Relaxed structures: Cu2CdSiTe4

Biaxial strain was applied to Cu2CdSiTe4 in the (110) plane. Positive strain is tensile. The atoms and the rest of the lattice relaxed, so that the only stress is the imposed one.

Cu2CdSiTe4 (I-42m), relaxed in HSE06 (VASP):
{"group": "I-42m", "cell": {"a": 6.162, "c": 11.916}, "sites": [["Cd", "2a", 0, 0, 0], ["Cu", "4d", 0, 0.5, 0.25], ["Si", "2b", 0, 0, 0.5], ["Te", "8i", 0.228, 0.228, 0.3674]]}

Cu2CdSiTe4 (I-42m), -2.4% biaxial strain in the (110) plane, relaxed in HSE06 (VASP):
{"group": "Fmm2", "cell": {"a": 8.506, "b": 8.884, "c": 11.618}, "sites": [["Cd", "4a", 0, 0, 0.9973], ["Cu", "8b", 0.25, 0.25, 0.2469], ["Si", "4a", 0, 0, 0.4995], ["Te", "8c", 0, 0.2272, 0.3688], ["Te", "8d", 0.2294, 0, 0.6359]]}

Cu2CdSiTe4 (I-42m), -2.4% biaxial strain in the (110) plane, relaxed in PBEsol (VASP):
{"group": "Fmm2", "cell": {"a": 8.414, "b": 8.802, "c": 11.494}, "sites": [["Cd", "4a", 0, 0, 0.0029], ["Cu", "8b", 0.25, 0.25, 0.2533], ["Si", "4a", 0, 0, 0.5007], ["Te", "8c", 0, 0.2305, 0.6339], ["Te", "8d", 0.2321, 0, 0.361]]}

Cu2CdSiTe4 (I-42m), -2.4% biaxial strain in the (110) plane, relaxed in r2SCAN (VASP):
{"group": "Fmm2", "cell": {"a": 8.486, "b": 8.865, "c": 11.575}, "sites": [["Cd", "4a", 0, 0, 0.997], ["Cu", "8b", 0.25, 0.25, 0.247], ["Si", "4a", 0, 0, 0.4995], ["Te", "8c", 0, 0.2286, 0.3671], ["Te", "8d", 0.2307, 0, 0.6377]]}

Cu2CdSiTe4 (I-42m), -1.2% biaxial strain in the (110) plane, relaxed in HSE06 (VASP):
{"group": "Fmm2", "cell": {"a": 8.611, "b": 8.786, "c": 11.76}, "sites": [["Cd", "4a", 0, 0, 0.0012], ["Cu", "8b", 0.25, 0.25, 0.2514], ["Si", "4a", 0, 0, 0.5002], ["Te", "8c", 0, 0.2276, 0.6321], ["Te", "8d", 0.2287, 0, 0.3658]]}

Cu2CdSiTe4 (I-42m), -1.2% biaxial strain in the (110) plane, relaxed in PBEsol (VASP):
{"group": "Fmm2", "cell": {"a": 8.518, "b": 8.709, "c": 11.635}, "sites": [["Cd", "4a", 0, 0, 0.9987], ["Cu", "8b", 0.25, 0.25, 0.2484], ["Si", "4a", 0, 0, 0.4996], ["Te", "8c", 0, 0.2308, 0.365], ["Te", "8d", 0.2316, 0, 0.6374]]}

Cu2CdSiTe4 (I-42m), -1.2% biaxial strain in the (110) plane, relaxed in r2SCAN (VASP):
{"group": "Fmm2", "cell": {"a": 8.59, "b": 8.777, "c": 11.717}, "sites": [["Cd", "4a", 0, 0, 0.9987], ["Cu", "8b", 0.25, 0.25, 0.2485], ["Si", "4a", 0, 0, 0.4997], ["Te", "8c", 0, 0.2291, 0.3662], ["Te", "8d", 0.2299, 0, 0.6361]]}

Cu2CdSiTe4 (I-42m), +1.2% biaxial strain in the (110) plane, relaxed in HSE06 (VASP):
{"group": "Fmm2", "cell": {"a": 8.62, "b": 8.82, "c": 12.046}, "sites": [["Cd", "4a", 0, 0, 0.9987], ["Cu", "8b", 0.25, 0.25, 0.2486], ["Si", "4a", 0, 0, 0.4998], ["Te", "8c", 0, 0.2272, 0.369], ["Te", "8d", 0.2284, 0, 0.6332]]}

Cu2CdSiTe4 (I-42m), +1.2% biaxial strain in the (110) plane, relaxed in PBEsol (VASP):
{"group": "Fmm2", "cell": {"a": 8.541, "b": 8.725, "c": 11.918}, "sites": [["Cd", "4a", 0, 0, 0.0012], ["Cu", "8b", 0.25, 0.25, 0.2514], ["Si", "4a", 0, 0, 0.5003], ["Te", "8c", 0, 0.2306, 0.6346], ["Te", "8d", 0.2314, 0, 0.3633]]}

Cu2CdSiTe4 (I-42m), +1.2% biaxial strain in the (110) plane, relaxed in r2SCAN (VASP):
{"group": "Fmm2", "cell": {"a": 8.619, "b": 8.799, "c": 12.002}, "sites": [["Cd", "4a", 0, 0, 0.9987], ["Cu", "8b", 0.25, 0.25, 0.2488], ["Si", "4a", 0, 0, 0.4998], ["Te", "8c", 0, 0.2288, 0.3667], ["Te", "8d", 0.2298, 0, 0.6352]]}

Cu2CdSiTe4 (I-42m), +2.4% biaxial strain in the (110) plane, relaxed in HSE06 (VASP):
{"group": "Fmm2", "cell": {"a": 8.563, "b": 8.924, "c": 12.189}, "sites": [["Cd", "4a", 0, 0, 0.9978], ["Cu", "8b", 0.25, 0.25, 0.2476], ["Si", "4a", 0, 0, 0.4996], ["Te", "8c", 0, 0.2264, 0.3703], ["Te", "8d", 0.2288, 0, 0.6334]]}

Cu2CdSiTe4 (I-42m), +2.4% biaxial strain in the (110) plane, relaxed in PBEsol (VASP):
{"group": "Fmm2", "cell": {"a": 8.466, "b": 8.828, "c": 12.059}, "sites": [["Cd", "4a", 0, 0, 0.0024], ["Cu", "8b", 0.25, 0.25, 0.2525], ["Si", "4a", 0, 0, 0.5005], ["Te", "8c", 0, 0.23, 0.6333], ["Te", "8d", 0.2318, 0, 0.3627]]}

Cu2CdSiTe4 (I-42m), +2.4% biaxial strain in the (110) plane, relaxed in r2SCAN (VASP):
{"group": "Fmm2", "cell": {"a": 8.549, "b": 8.903, "c": 12.144}, "sites": [["Cd", "4a", 0, 0, 0.9976], ["Cu", "8b", 0.25, 0.25, 0.2477], ["Si", "4a", 0, 0, 0.4997], ["Te", "8c", 0, 0.2281, 0.368], ["Te", "8d", 0.2302, 0, 0.6357]]}

Cu2CdSiTe4 (I-42m), +2.4% biaxial strain in the (110) plane, other dimensions held, relaxed in HSE06 (VASP):
{"group": "Fmm2", "cell": {"a": 8.715, "b": 8.924, "c": 12.189}, "sites": [["Cd", "4a", 0, 0, 0.999], ["Cu", "8b", 0.25, 0.25, 0.2487], ["Si", "4a", 0, 0, 0.4996], ["Te", "8c", 0, 0.2265, 0.3695], ["Te", "8d", 0.2277, 0, 0.6324]]}

Cu2CdSiTe4 (I-42m), +2.4% biaxial strain in the (110) plane, other dimensions held, relaxed in PBEsol (VASP):
{"group": "Fmm2", "cell": {"a": 8.621, "b": 8.828, "c": 12.059}, "sites": [["Cd", "4a", 0, 0, 0.0012], ["Cu", "8b", 0.25, 0.25, 0.2513], ["Si", "4a", 0, 0, 0.5004], ["Te", "8c", 0, 0.2301, 0.6343], ["Te", "8d", 0.231, 0, 0.3636]]}

Cu2CdSiTe4 (I-42m), +2.4% biaxial strain in the (110) plane, other dimensions held, relaxed in r2SCAN (VASP):
{"group": "Fmm2", "cell": {"a": 8.694, "b": 8.903, "c": 12.144}, "sites": [["Cd", "4a", 0, 0, 0.9987], ["Cu", "8b", 0.25, 0.25, 0.2488], ["Si", "4a", 0, 0, 0.4997], ["Te", "8c", 0, 0.2282, 0.3672], ["Te", "8d", 0.2294, 0, 0.6348]]}
